Trigonal Mg3Hg4STe6 from first principles

This crystal was modelled from Cd3Hg4STe6 (R3m; itself made from HgTe by substitution) by replacing Cd by Mg.

How was it computed?
We optimised the atoms and lattice with plane-wave r2SCAN in VASP, keeping the symmetry. We then ran the hybrid HSE06 (VASP) on the result. For comparison we relaxed it with PBEsol (VASP).

Computing times, on virtual CPUs of a shared AMD EPYC server
Method | k-points | One run
r2SCAN (VASP) | 6×6×6 | 5.1 min on 16 CPUs
PBEsol (VASP) | 6×6×6 | 3.4 min on 4 CPUs
HSE06 (VASP) | 3×3×3 | 7.5 min on 16 CPUs
One run is the wall time to compute the 14-atom cell from scratch, at fixed geometry with those k-points, plus any analysis of its bands, orbitals and charges, which differs between methods.

Spin-orbit coupling is left out of the properties listed below, though the crystal holds Hg and Te. The formation energy's elemental references include the S8 molecule.

Where are the atoms?
The crystal is trigonal, R3m (No. 160, hexagonal axes), with a = 4.548 Å, c = 77.713 Å. Its sites are S 3a (0, 0, 0.1806); Mg 3a (0, 0, 0.7148), 3a (0, 0, 0.8533), 3a (0, 0, 0.2839); Te 3a (0, 0, 0.0366), 3a (0, 0, 0.7509), 3a (0, 0, 0.4673), 3a (0, 0, 0.8894), 3a (0, 0, 0.6058), 3a (0, 0, 0.3201); Hg 3a (0, 0, 0.0000), 3a (0, 0, 0.4308), 3a (0, 0, 0.1472), 3a (0, 0, 0.5692).

What is known of its stability?
At 0 K, the machine-learned potential PET-OMAD-S finds a vibration that is very soft or unstable.

What does the calculation predict?
Property | r2SCAN | HSE06 | PBEsol
Band gap (eV) | 0.47 | 0.88 | 0.11
Formation energy (eV/atom) | −0.580 | n/a | −0.457
Volume per atom (Å³) | 33.14 | n/a | 32.51
Harmonic-mean electron mass (m_e) | 0.057 | n/a | n/a
Harmonic-mean hole mass (m_e) | 0.14 | n/a | n/a

In r2SCAN the gap is direct; the valence edge is mainly Te p; the conduction edge is mainly Hg s and Te s.